Relaxed structures: TaNbCo3Cu

In TaNbCo3Cu, every Cu atom was replaced by Ni or Ag. Each began in the structure of TaNbCo3Cu, and the atoms and the lattice relaxed within its symmetry.

TaNbCo3Cu (R3m), relaxed in vdW-DF2 (VASP):
{"group": "R3m", "cell": {"a": 4.928, "c": 11.771}, "sites": [["Co", "9b", 0.1676, 0.3353, 0.4572], ["Cu", "3a", 0, 0, 0.6231], ["Nb", "3a", 0, 0, 0.254], ["Ta", "3a", 0, 0, 0.0012]]}

TaNbCo3Cu (R3m), relaxed in HSE06 (our DFT code):
{"group": "R3m", "cell": {"a": 4.812, "c": 11.309}, "sites": [["Co", "9b", 0.167, 0.3339, 0.458], ["Cu", "3a", 0, 0, 0.6243], ["Nb", "3a", 0, 0, 0.255], ["Ta", "3a", 0, 0, 0.9968]]}

TaNbCo3Ni (R3m), relaxed in PBEsol (our DFT code):
{"group": "R3m", "cell": {"a": 4.724, "c": 11.438}, "sites": [["Co", "9b", 0.1669, 0.3338, 0.4584], ["Nb", "3a", 0, 0, 0.2504], ["Ni", "3a", 0, 0, 0.6252], ["Ta", "3a", 0, 0, 0.9992]]}

TaNbCo3Ni (R3m), relaxed in LDA (VASP):
{"group": "R3m", "cell": {"a": 4.686, "c": 11.341}, "sites": [["Co", "9b", 0.1669, 0.3338, 0.4584], ["Nb", "3a", 0, 0, 0.2503], ["Ni", "3a", 0, 0, 0.6252], ["Ta", "3a", 0, 0, 0.9993]]}

TaNbCo3Ni (R3m), relaxed in HSE06 (our DFT code):
{"group": "R3m", "cell": {"a": 4.761, "c": 11.359}, "sites": [["Co", "9b", 0.1669, 0.3338, 0.4579], ["Nb", "3a", 0, 0, 0.2554], ["Ni", "3a", 0, 0, 0.6244], ["Ta", "3a", 0, 0, 0.9965]]}

TaNbCo3Ag (R3m), unstable to distortion according to a learned potential, relaxed in LDA (VASP):
{"group": "R3m", "cell": {"a": 4.79, "c": 11.895}, "sites": [["Ag", "3a", 0, 0, 0.6182], ["Co", "9b", 0.1684, 0.3368, 0.453], ["Nb", "3a", 0, 0, 0.2571], ["Ta", "3a", 0, 0, 0.0158]]}

TaNbCo3Ag (R3m), unstable to distortion according to a learned potential, relaxed in vdW-DF2 (VASP):
{"group": "R3m", "cell": {"a": 4.998, "c": 12.588}, "sites": [["Ag", "3a", 0, 0, 0.3867], ["Co", "9b", 0.0037, 0.5018, 0.885], ["Nb", "3a", 0, 0, 0.7343], ["Ta", "3a", 0, 0, 0.9741]]}

TaNbCo3Ag (R3m), held on the lattice of TaNbCo3Cu, relaxed in r2SCAN (our DFT code):
{"group": "R3m", "cell": {"a": 4.789, "c": 11.439}, "sites": [["Ag", "3a", 0, 0, 0.6223], ["Co", "9b", 0.1678, 0.3357, 0.4566], ["Nb", "3a", 0, 0, 0.2531], ["Ta", "3a", 0, 0, 0.0047]]}

TaNbCo3Ag (R3m), held on the lattice of TaNbCo3Cu, relaxed in PBEsol (our DFT code):
{"group": "R3m", "cell": {"a": 4.766, "c": 11.403}, "sites": [["Ag", "3a", 0, 0, 0.6219], ["Co", "9b", 0.1679, 0.3359, 0.4563], ["Nb", "3a", 0, 0, 0.2534], ["Ta", "3a", 0, 0, 0.0057]]}

TaNbCo3Ag (R3m), held on the lattice of TaNbCo3Cu, relaxed in LDA (VASP):
{"group": "R3m", "cell": {"a": 4.73, "c": 11.303}, "sites": [["Ag", "3a", 0, 0, 0.6214], ["Co", "9b", 0.1682, 0.3364, 0.456], ["Nb", "3a", 0, 0, 0.2539], ["Ta", "3a", 0, 0, 0.0066]]}

TaNbCo3Ag (R3m), held on the lattice of TaNbCo3Cu, relaxed in HSE06 (our DFT code):
{"group": "R3m", "cell": {"a": 4.814, "c": 11.305}, "sites": [["Ag", "3a", 0, 0, 0.6232], ["Co", "9b", 0.167, 0.3341, 0.457], ["Nb", "3a", 0, 0, 0.2561], ["Ta", "3a", 0, 0, 0.9997]]}
